Relaxed structures: NbPd2

The amount of Mn in NbPd2 was varied, by putting it in place of one Pd atom in cells of 27, 15 and 6 atoms. In each cell the atoms and the lattice relaxed.

Mn substituting for Pd in NbPd2 (Immm), 5.56% Mn, spin-polarized, relaxed in PBEsol:
{"group": "Imm2", "cell": {"a": 8.369, "b": 11.758, "c": 8.355}, "sites": [["Mn", "2b", 0, 0.5, 0.9924], ["Nb", "2b", 0, 0.5, 0.6591], ["Nb", "4c", 0.1673, 0, 0.1665], ["Nb", "4d", 0, 0.1665, 0.6679], ["Nb", "8e", 0.1647, 0.3328, 0.1676], ["Pd", "2b", 0, 0.5, 0.3297], ["Pd", "4c", 0.1665, 0, 0.8335], ["Pd", "4c", 0.1718, 0, 0.5025], ["Pd", "4d", 0, 0.1648, 0.3345], ["Pd", "4d", 0, 0.1663, 0.0008], ["Pd", "8e", 0.164, 0.3363, 0.8342], ["Pd", "8e", 0.167, 0.3321, 0.4999]]}

Mn substituting for Pd in NbPd2 (Immm), 5.56% Mn, spin-polarized, relaxed in r2SCAN:
{"group": "Imm2", "cell": {"a": 8.447, "b": 11.838, "c": 8.425}, "sites": [["Mn", "2b", 0, 0.5, 0.9911], ["Nb", "2b", 0, 0.5, 0.6524], ["Nb", "4c", 0.1676, 0, 0.1666], ["Nb", "4d", 0, 0.166, 0.6691], ["Nb", "8e", 0.1674, 0.3303, 0.1693], ["Pd", "2b", 0, 0.5, 0.3263], ["Pd", "4c", 0.167, 0, 0.8344], ["Pd", "4c", 0.1712, 0, 0.5038], ["Pd", "4d", 0, 0.1642, 0.335], ["Pd", "4d", 0, 0.1662, 0.0009], ["Pd", "8e", 0.164, 0.3372, 0.8342], ["Pd", "8e", 0.1668, 0.3317, 0.4991]]}

Mn substituting for Pd in NbPd2 (Immm), 10% Mn, spin-polarized, relaxed in PBEsol:
15
Lattice="4.1651 1.9643 -4.1784 4.1651 1.9643 4.1784 5.5538 -3.9294 0" pbc="T T T"
Nb 4.154 1.956 -4.164
Pd 5.533 -0.036 -2.769
Pd 8.33 0 -2.811
Pd 6.903 -1.974 -1.377
Pd 4.164 1.963 -1.392
Pd 6.943 1.966 -1.392
Nb 8.33 0 -0.059
Nb 2.788 0.009 0.015
Nb 5.544 0.002 0.009
Nb 11.117 -0.003 0.009
Pd 6.963 -1.929 1.409
Pd 9.704 -1.928 1.41
Pd 6.957 1.927 1.41
Mn 8.33 0 2.723
Pd 5.593 0.009 2.802

Mn substituting for Pd in NbPd2 (Immm), 10% Mn, spin-polarized, relaxed in r2SCAN:
15
Lattice="4.2073 1.9801 -4.2199 4.2073 1.9801 4.2199 5.6098 -3.9603 0" pbc="T T T"
Nb 4.207 1.952 -4.186
Pd 8.415 0 -2.859
Pd 5.597 -0.043 -2.795
Pd 6.985 -1.997 -1.386
Pd 4.208 1.976 -1.407
Pd 7.012 1.985 -1.407
Nb 8.415 0 -0.108
Nb 2.805 0.028 0.033
Nb 5.619 0.025 0.025
Nb 11.21 -0.025 0.025
Pd 7.025 -1.938 1.425
Pd 9.799 -1.942 1.426
Pd 7.03 1.942 1.426
Mn 8.415 0 2.734
Pd 5.637 0.016 2.834

Mn substituting for Pd in NbPd2 (Immm), 25% Mn, spin-polarized, relaxed in PBEsol:
6
Lattice="2.7386 3.9504 0 -2.7397 3.9512 0 -1.3693 -1.9752 4.1879" pbc="T T T"
Nb 0 0 0.026
Pd -1.37 1.976 1.394
Pd 1.369 1.975 1.432
Mn -0.001 3.951 2.747
Pd 0 0 2.804
Nb -1.37 1.976 4.161

Mn substituting for Pd in NbPd2 (Immm), 25% Mn, spin-polarized, relaxed in r2SCAN:
6
Lattice="2.7686 4.0029 0 -2.7535 3.9924 0 -1.3843 -2.0014 4.2532" pbc="T T T"
Nb 0 0 0.057
Pd -1.377 1.996 1.407
Pd 1.384 2.001 1.455
Mn 0.008 3.998 2.764
Pd 0 0 2.861
Nb -1.377 1.996 4.214

Mn substituting for Pd in NbPd2 (Immm), 25% Mn, spin-polarized, relaxed in HSE06:
6
Lattice="2.7678 4.0211 0 -2.7423 4.0035 0 -1.3839 -2.0106 4.2688" pbc="T T T"
Nb 0 0 0.092
Pd -1.371 2.002 1.398
Pd 1.384 2.011 1.458
Mn 0.013 4.012 2.757
Pd 0 0 2.888
Nb -1.371 2.002 4.214
